Relaxed structures: InVO4

In InVO4, one O atom in 16 (site 4 of 5) was replaced by C or Ge. All runs used one cell of 24 atoms, in which the atoms and the lattice relaxed.

C substituting for O (site 4 of 5) in InVO4 (C2/m), 1 in 16, spin-polarized, relaxed in HSE06:
24
Lattice="5.2113 -4.7106 0.0288 5.2104 4.7099 -0.0172 -1.8277 -0.0332 6.8238" pbc="T T T"
In 5.263 2.944 0.002
O 6.664 -1.396 0.235
O 6.66 1.382 0.174
O 1.442 0.024 0.271
V 7.442 0.011 0.671
O 5.131 -3.246 2.132
O 5.14 3.24 2.131
O 7.698 0.092 2.319
In 1.501 0.016 2.525
O 3.02 -1.466 2.659
O 3.115 1.386 2.703
V 4.09 -2.5 3.345
V 4.31 2.305 3.398
C 5.383 -1.438 4.143
O 5.475 1.4 4.097
In 7.061 -0.098 4.344
O 0.966 0.024 4.544
O 3.367 -3.314 4.724
O 3.525 3.211 4.692
V 1.223 0 6.19
O 2.018 -1.385 6.628
O 7.223 -0.03 6.625
O 2.008 1.384 6.637
In 3.4 -2.951 6.836

C substituting for O (site 4 of 5) in InVO4 (C2/m), 1 in 16, spin-polarized, relaxed in PBEsol:
24
Lattice="5.2315 -4.7083 0.0194 5.2075 4.6818 -0.0592 -1.8644 -0.0522 6.8395" pbc="T T T"
In 5.265 2.931 -0.045
O 6.68 1.382 0.119
O 6.706 -1.406 0.266
O 1.438 0.013 0.257
V 7.485 0.025 0.658
O 5.161 -3.26 2.108
O 5.126 3.207 2.087
O 7.771 0.176 2.325
In 1.494 -0.005 2.517
O 3.002 -1.493 2.621
O 3.094 1.364 2.651
V 4.046 -2.574 3.318
V 4.296 2.28 3.368
C 5.354 -1.509 4.114
O 5.457 1.35 4.085
In 7.022 -0.158 4.31
O 0.92 -0.029 4.527
O 3.336 -3.337 4.748
O 3.495 3.182 4.663
V 1.182 -0.03 6.187
O 7.209 -0.065 6.602
O 1.955 1.382 6.619
O 2.006 -1.404 6.65
In 3.396 -2.965 6.839

C substituting for O (site 4 of 5) in InVO4 (C2/m), 1 in 16, spin-polarized, relaxed in r2SCAN:
24
Lattice="5.2205 -4.7111 0.0239 5.21 4.6997 -0.0444 -1.8503 -0.0475 6.838" pbc="T T T"
O 6.663 1.385 0.14
O 6.694 -1.41 0.281
O 1.439 0.013 0.258
V 7.468 0.025 0.672
O 5.15 -3.262 2.118
O 5.123 3.23 2.097
O 7.753 0.161 2.333
In 1.5 -0.001 2.517
O 2.987 -1.508 2.623
O 3.117 1.354 2.676
V 4.057 -2.553 3.327
V 4.307 2.298 3.382
C 5.353 -1.468 4.136
O 5.492 1.405 4.104
In 7.03 -0.123 4.328
O 0.926 -0.017 4.527
O 3.354 -3.336 4.745
O 3.498 3.2 4.673
V 1.196 -0.022 6.185
O 2.016 -1.401 6.641
O 7.213 -0.046 6.616
O 1.967 1.391 6.617
In 3.401 -2.964 6.844
In 3.409 2.894 6.806

Ge substituting for O (site 4 of 5) in InVO4 (C2/m), 1 in 16, spin-polarized, relaxed in HSE06:
24
Lattice="5.5764 -4.5999 0.0091 5.49 4.5074 0.0392 -1.9172 0.0377 6.7671" pbc="T T T"
O 4.178 1.326 0.051
O 7.257 1.361 0.147
In 5.719 2.755 0.211
O 1.616 0.032 0.349
V 8.119 0.002 0.6
O 5.531 -2.988 2.025
O 8.463 0.24 2.331
O 5.545 2.93 2.359
O 2.981 -1.29 2.602
In 1.444 0.19 2.583
O 3.016 1.7 2.68
V 3.946 -2.559 2.996
V 4.453 2.048 3.425
O 5.125 0.648 4.039
In 7.875 -0.431 4.303
Ge 5.461 -1.163 4.465
O 3.535 -3.251 4.647
O 1.084 0.309 4.635
O 4.02 2.992 4.799
O 5.257 -1.292 6.328
V 1.356 0.084 6.27
O 2.189 -1.319 6.529
In 3.714 -2.815 6.697
O 7.903 -0.165 6.713

Ge substituting for O (site 4 of 5) in InVO4 (C2/m), 1 in 16, spin-polarized, relaxed in PBEsol:
24
Lattice="5.5614 -4.5535 -0.014 5.4994 4.4916 -0.0093 -1.9601 0.0128 6.7606" pbc="T T T"
O 7.37 1.389 0.039
O 4.224 1.322 0.144
In 5.785 2.736 0.212
O 1.609 0.077 0.361
V 8.13 -0.03 0.517
O 5.453 -2.931 1.981
O 8.397 0.256 2.265
O 5.578 2.954 2.354
O 2.949 -1.258 2.571
In 1.436 0.246 2.597
O 2.965 1.782 2.672
V 3.859 -2.601 2.917
V 4.471 2.037 3.399
O 5.109 0.575 3.951
In 7.828 -0.537 4.21
Ge 5.397 -1.245 4.39
O 3.437 -3.273 4.575
O 1.025 0.487 4.633
O 4.069 2.964 4.805
O 5.208 -1.324 6.29
V 1.306 0.121 6.264
O 2.12 -1.322 6.419
In 3.629 -2.819 6.629
O 7.852 -0.193 6.651

Ge substituting for O (site 4 of 5) in InVO4 (C2/m), 1 in 16, spin-polarized, relaxed in r2SCAN:
24
Lattice="5.5763 -4.5842 -0.0085 5.4949 4.4983 0.0309 -1.9338 0.0432 6.7733" pbc="T T T"
O 4.203 1.319 0.104
O 7.29 1.358 0.115
In 5.749 2.745 0.223
O 1.609 0.051 0.35
V 8.126 -0.029 0.579
O 5.509 -2.964 1.997
O 8.459 0.238 2.317
O 5.574 2.944 2.371
O 2.973 -1.254 2.57
In 1.446 0.23 2.589
O 2.994 1.756 2.685
V 3.918 -2.558 2.964
V 4.468 2.054 3.431
O 5.122 0.62 4.028
In 7.864 -0.472 4.275
Ge 5.445 -1.191 4.442
O 3.49 -3.251 4.62
O 1.057 0.408 4.635
O 4.053 2.997 4.822
O 5.242 -1.307 6.31
V 1.335 0.11 6.275
O 2.153 -1.325 6.481
In 3.68 -2.811 6.67
O 7.89 -0.181 6.698
